Computed properties of WMoVSe6 (Cm)

The starting structure is that of MoSe2 (R3m), with 1/3 of the Mo replaced by W and 1/3 of the Mo replaced by V in one ordered arrangement.

How was it computed?
Our DFT code relaxed the cell in r2SCAN+D3(BJ), with our DFT code's soft PAW datasets, plane waves to 500 eV, Gaussian smearing of 0.1 eV. A copy was also relaxed with rVV10 (our DFT code).

Computing times, on virtual CPUs of a shared AMD EPYC server
Method | k-points | One run
r2SCAN+D3(BJ) (our DFT code) | 9×9×9 | 2.5 min on 8 CPUs
r2SCAN+D3(BJ) (VASP) | 9×9×9 | not given
rVV10 (our DFT code) | 9×9×9 | 1.7 min on 8 CPUs
r2SCAN (our DFT code) | 9×9×9 | 2.5 min on 4 CPUs
HSE06+D3(BJ) (our DFT code) | 9×9×9 | 14 min on 16 CPUs
PBEsol+DMFT (w2dynamics) | 12×12×12 | not given
One run is the wall time to compute the 9-atom cell from scratch, at fixed geometry with those k-points, plus any analysis of its bands, orbitals and charges, which differs between methods. DMFT's k-points and times are for primitive cells, which can have fewer atoms, and one run covers its bands and all the iterations of its loop.

r2SCAN+D3(BJ) tends to overstate a metal's moments. The density of states is a broadened average over interpolated bands, and can be 20% or more from the value at the Fermi level itself. Bulk WMoVSe6 was computed with parallel spins. At its relaxed geometry under rVV10, one antiparallel start ends within 15 meV per magnetic atom, so the true order is left open. That test may not hold for r2SCAN+D3(BJ), which finds much larger moments.

Where are the atoms?
The crystal is monoclinic, Cm (No. 8), with a = 13.010 Å, b = 3.303 Å, c = 9.988 Å, β = 121.4°. Its sites are V 2a (0.7746, 0, 0.550); Se 2a (0.4404, 0, 0.143), 2a (0.6726, 0, 0.083), 2a (0.1122, 0, 0.474), 2a (0.3331, 0, 0.417), 2a (0.7771, 0, 0.804), 2a (0.9980, 0, 0.747); Mo 2a (0.1086, 0, 0.217); W 2a (0.4489, 0, 0.899).

What does the calculation predict?
Property | Method and value
Formation energy (eV/atom) | r2SCAN+D3(BJ) gives −0.718, rVV10 gives −0.554
Spin moment per atom (μB) | r2SCAN+D3(BJ) gives 0.11, rVV10 gives 0.08
Volume per atom (Å³) | r2SCAN+D3(BJ) gives 20.35, rVV10 gives 21.10
Density of states at E_F (states/eV per atom) | r2SCAN+D3(BJ) gives 0.12, rVV10 gives 0.29

It has no band gap in r2SCAN+D3(BJ), and the states at the Fermi level are mainly W d and V d. Local-orbital LDA in the program SIESTA disagrees on the density of states at E_F, giving 0.50 states/eV per atom. Dynamical mean-field theory (PBEsol+DMFT in w2dynamics; U = 3.2 eV and J = 0.53 eV on Mo d; U = 4.9 eV and J = 0.64 eV on V d; a static U of 3 eV on Se p) describes the paramagnet at 600 K. Such results depend on U and J, and some true Mott insulators stay metals. The paramagnet is a Fermi liquid. It has a mass enhancement of 1.3 and no large unscreened d moment.